Relaxed structures: Eu2STe

A uniaxial stress strained Eu2STe along [100]. Positive strain is tensile. Indices refer to the conventional cell of the ordered crystal (P4/mmm). On the cubic axes of the simpler crystal in which S and Te aren't told apart, [100] is of the type <110>. The atoms and the rest of the lattice relaxed, so that the only stress is the imposed one.

Eu2STe (P4/mmm), +1% uniaxial strain along [100], spin-polarized, relaxed in PBEsol (VASP):
{"group": "Pmmm", "cell": {"a": 4.28, "b": 4.346, "c": 6.096}, "sites": [["Eu", "1c", 0, 0, 0.5], ["Eu", "1f", 0.5, 0.5, 0], ["S", "1h", 0.5, 0.5, 0.5], ["Te", "1a", 0, 0, 0]]}

Eu2STe (P4/mmm), +1% uniaxial strain along [100], spin-polarized, relaxed in r2SCAN (VASP):
{"group": "Pmmm", "cell": {"a": 4.391, "b": 4.455, "c": 6.247}, "sites": [["Eu", "1c", 0, 0, 0.5], ["Eu", "1f", 0.5, 0.5, 0], ["S", "1h", 0.5, 0.5, 0.5], ["Te", "1a", 0, 0, 0]]}

Eu2STe (P4/mmm), +2% uniaxial strain along [100], spin-polarized, relaxed in PBEsol (VASP):
{"group": "Pmmm", "cell": {"a": 4.258, "b": 4.389, "c": 6.093}, "sites": [["Eu", "1c", 0, 0, 0.5], ["Eu", "1f", 0.5, 0.5, 0], ["S", "1h", 0.5, 0.5, 0.5], ["Te", "1a", 0, 0, 0]]}

Eu2STe (P4/mmm), +2% uniaxial strain along [100], spin-polarized, relaxed in r2SCAN (VASP):
{"group": "Pmmm", "cell": {"a": 4.37, "b": 4.499, "c": 6.24}, "sites": [["Eu", "1c", 0, 0, 0.5], ["Eu", "1f", 0.5, 0.5, 0], ["S", "1h", 0.5, 0.5, 0.5], ["Te", "1a", 0, 0, 0]]}

Eu2STe (P4/mmm), +3% uniaxial strain along [100], spin-polarized, relaxed in PBEsol (VASP):
{"group": "Pmmm", "cell": {"a": 4.239, "b": 4.432, "c": 6.092}, "sites": [["Eu", "1c", 0, 0, 0.5], ["Eu", "1f", 0.5, 0.5, 0], ["S", "1h", 0.5, 0.5, 0.5], ["Te", "1a", 0, 0, 0]]}

Eu2STe (P4/mmm), +3% uniaxial strain along [100], spin-polarized, relaxed in r2SCAN (VASP):
{"group": "Pmmm", "cell": {"a": 4.354, "b": 4.544, "c": 6.24}, "sites": [["Eu", "1c", 0, 0, 0.5], ["Eu", "1f", 0.5, 0.5, 0], ["S", "1h", 0.5, 0.5, 0.5], ["Te", "1a", 0, 0, 0]]}

Eu2STe (P4/mmm), +3% uniaxial strain along [100], other dimensions held, spin-polarized, relaxed in PBEsol (VASP):
{"group": "Pmmm", "cell": {"a": 4.303, "b": 4.432, "c": 6.098}, "sites": [["Eu", "1c", 0, 0, 0.5], ["Eu", "1f", 0.5, 0.5, 0], ["S", "1h", 0.5, 0.5, 0.5], ["Te", "1a", 0, 0, 0]]}
